Relaxed structures: Pb2CdSe2Te

Films of Pb2CdSe2Te were cut with (10-10) or (11-20) faces. Each has the bulk's composition, and bare surfaces. Indices refer to the conventional cell of the ordered crystal (P-3m1). The in-plane lattice was held at the bulk's, and all atoms relaxed.

Pb2CdSe2Te (P-3m1), relaxed in PBEsol (GPAW):
{"group": "P-3m1", "cell": {"a": 4.279, "c": 10.454}, "sites": [["Cd", "1a", 0, 0, 0], ["Pb", "2d", "1/3", "2/3", 0.3104], ["Se", "2d", "1/3", "2/3", 0.8607], ["Te", "1b", 0, 0, 0.5]]}

The (10-10) surface of Pb2CdSe2Te (P-3m1), 11.1 Å film, relaxed in HSE06 (VASP):
18
Lattice="4.3281 0 0 0 10.6135 0 0 0 22.9027" pbc="T T F"
Pb 0 3.284 6.632
Se 0 9.322 6.643
Te 2.164 5.245 7.364
Cd 2.164 10.33 7.82
Pb 0 7.45 8.78
Se 0 1.661 8.913
Pb 2.164 3.464 10.124
Se 2.164 9.087 10.331
Cd 0 0 11.451
Te 0 5.307 11.451
Se 2.164 1.526 12.572
Pb 2.164 7.149 12.779
Se 0 8.953 13.99
Pb 0 3.163 14.123
Cd 2.164 0.284 15.083
Te 2.164 5.368 15.539
Se 0 1.292 16.26
Pb 0 7.33 16.27

The (10-10) surface of Pb2CdSe2Te (P-3m1), 11.1 Å film, relaxed in PBEsol (GPAW):
18
Lattice="4.2777 0 0 0 10.462 0 0 0 22.9027" pbc="T T F"
Pb 0 3.236 6.706
Se 0 9.196 6.68
Te 2.139 5.213 7.429
Cd 2.139 10.206 7.86
Pb 0 7.332 8.834
Se 0 1.599 8.969
Pb 2.139 3.403 10.147
Se 2.139 8.963 10.349
Cd 0 0 11.451
Te 0 5.231 11.451
Se 2.139 1.499 12.554
Pb 2.139 7.059 12.756
Se 0 8.863 13.934
Pb 0 3.129 14.069
Cd 2.139 0.256 15.043
Te 2.139 5.249 15.474
Se 0 1.266 16.223
Pb 0 7.226 16.197

The (10-10) surface of Pb2CdSe2Te (P-3m1), 11.1 Å film, relaxed in r2SCAN (VASP):
18
Lattice="4.3327 0 0 0 10.638 0 0 0 22.9027" pbc="T T F"
Pb 0 3.259 6.631
Se 0 9.359 6.632
Te 2.166 5.24 7.346
Cd 2.166 10.38 7.824
Pb 0 7.471 8.765
Se 0 1.649 8.943
Pb 2.166 3.472 10.137
Se 2.166 9.102 10.323
Cd 0 0 11.451
Te 0 5.319 11.451
Se 2.166 1.536 12.58
Pb 2.166 7.166 12.766
Se 0 8.989 13.96
Pb 0 3.167 14.137
Cd 2.166 0.258 15.079
Te 2.166 5.398 15.556
Se 0 1.279 16.271
Pb 0 7.379 16.272

The (11-20) surface of Pb2CdSe2Te (P-3m1), 8.6 Å film, relaxed in HSE06 (VASP):
24
Lattice="10.6135 0 0 0 7.4965 0 0 0 19.432" pbc="T T F"
Te 5.307 3.748 6.132
Se 1.576 1.713 6.25
Se 9.038 5.783 6.25
Pb 7.186 1.227 6.4
Pb 3.427 6.27 6.4
Cd 0 3.748 7.088
Cd 0 0 7.477
Pb 3.356 2.64 8.276
Pb 7.257 4.856 8.276
Te 5.307 0 8.402
Se 8.889 2.095 8.432
Se 1.724 5.402 8.432
Se 1.724 1.653 11
Te 5.307 3.748 11.03
Se 8.889 5.843 11
Pb 7.257 1.108 11.156
Pb 3.356 6.389 11.156
Cd 0 3.748 11.955
Cd 0 0 12.344
Pb 3.427 2.521 13.032
Pb 7.186 4.975 13.032
Se 9.038 2.035 13.182
Se 1.576 5.462 13.182
Te 5.307 0 13.3

The (11-20) surface of Pb2CdSe2Te (P-3m1), 8.6 Å film, relaxed in PBEsol (GPAW):
24
Lattice="10.462 0 0 0 7.4092 0 0 0 19.432" pbc="T T F"
Te 5.231 3.705 6.142
Se 1.528 1.663 6.315
Se 8.934 5.746 6.315
Pb 7.119 1.21 6.503
Pb 3.343 6.199 6.503
Cd 0 3.705 7.168
Cd 0 0 7.644
Pb 3.317 2.614 8.311
Pb 7.145 4.795 8.311
Te 5.231 0 8.491
Se 8.791 2.092 8.568
Se 1.671 5.317 8.568
Se 1.671 1.613 10.864
Te 5.231 3.705 10.941
Se 8.791 5.796 10.864
Pb 7.145 1.09 11.121
Pb 3.317 6.319 11.121
Cd 0 3.705 11.788
Cd 0 0 12.264
Pb 3.343 2.495 12.929
Pb 7.119 4.914 12.929
Se 8.934 2.042 13.117
Se 1.528 5.368 13.117
Te 5.231 0 13.29

The (11-20) surface of Pb2CdSe2Te (P-3m1), 8.6 Å film, relaxed in r2SCAN (VASP):
24
Lattice="10.638 0 0 0 7.5045 0 0 0 19.432" pbc="T T F"
Te 5.319 3.752 6.091
Se 1.546 1.703 6.295
Se 9.092 5.802 6.295
Pb 7.235 1.249 6.415
Pb 3.403 6.256 6.415
Cd 0 3.752 7.151
Cd 0 0 7.601
Pb 3.376 2.641 8.276
Pb 7.262 4.863 8.276
Te 5.319 0 8.386
Se 8.911 2.107 8.505
Se 1.727 5.398 8.505
Se 1.727 1.645 10.927
Se 8.911 5.859 10.927
Te 5.319 3.752 11.046
Pb 7.262 1.111 11.156
Pb 3.376 6.393 11.156
Cd 0 3.752 11.831
Cd 0 0 12.281
Pb 3.403 2.504 13.017
Pb 7.235 5.001 13.017
Se 9.092 2.05 13.137
Se 1.546 5.455 13.137
Te 5.319 0 13.341
